Triclinic Ga4TeS3Se2 from first principles

This crystal was derived from Ga2S2Se (Cc; itself made from Ga2S3 by substitution) by replacing 25% of the S by Te in an ordered pattern.

Method
We optimised the atoms and lattice with plane-wave PBEsol in GPAW. For comparison we relaxed it with the machine-learned potential MACE-MPA-0.

Computing times, on virtual CPUs of a shared server
Method | k-points | One run
PBEsol (GPAW) | 5×5×4 | 3.7 min on 2 CPUs
MACE-MPA-0 | n/a | under 1 s on 1 CPU
One run is the wall time to compute the 10-atom cell from scratch, at fixed geometry with those k-points, plus any analysis of its bands, orbitals and charges, which differs between methods.

Spin-orbit coupling is left out of the properties listed below, though the crystal holds Te. The formation energy's elemental references include the S8 molecule.

Structure
data_Ga4TeS3Se2
_symmetry_space_group_name_H-M 'P1'
_symmetry_Int_Tables_number 1
_cell_length_a 6.579
_cell_length_b 6.671
_cell_length_c 7.269
_cell_angle_alpha 63.2
_cell_angle_beta 88.89
_cell_angle_gamma 60.59
loop_
_atom_site_label
_atom_site_fract_x
_atom_site_fract_y
_atom_site_fract_z
Te1 0.205 0.3041 0.5178
S1 0.439 0.3252 0.9992
S2 0.5962 0.6469 0.5061
S3 0.7614 0.6546 0.0105
Ga1 0.2808 0.5914 0.6231
Ga2 0.1386 0.5948 0.1072
Ga3 0.6449 0.8935 0.6366
Ga4 0.4602 0.9173 0.1291
Se1 0.0823 0.0168 0.9865
Se2 0.9136 0.0114 0.4818

Properties
Method | Band gap (eV) | Formation energy (eV/atom) | Volume per atom (Å³) | Bulk modulus (GPa)
PBEsol | 0.95 | −0.549 | 23.96 | n/a
MACE-MPA-0 | n/a | −0.558 | 25.85 | 31

In PBEsol the gap is direct; the valence edge is mainly Se p; the conduction edge is mainly Ga s and S s.

Stability
At 0 K, MACE-MPA-0 finds no imaginary vibration in a supercell of 80 atoms. Its PBEsol energy of mixing from Ga2S2Se and Ga2Te2Se in the Cc structure is +19 meV/atom.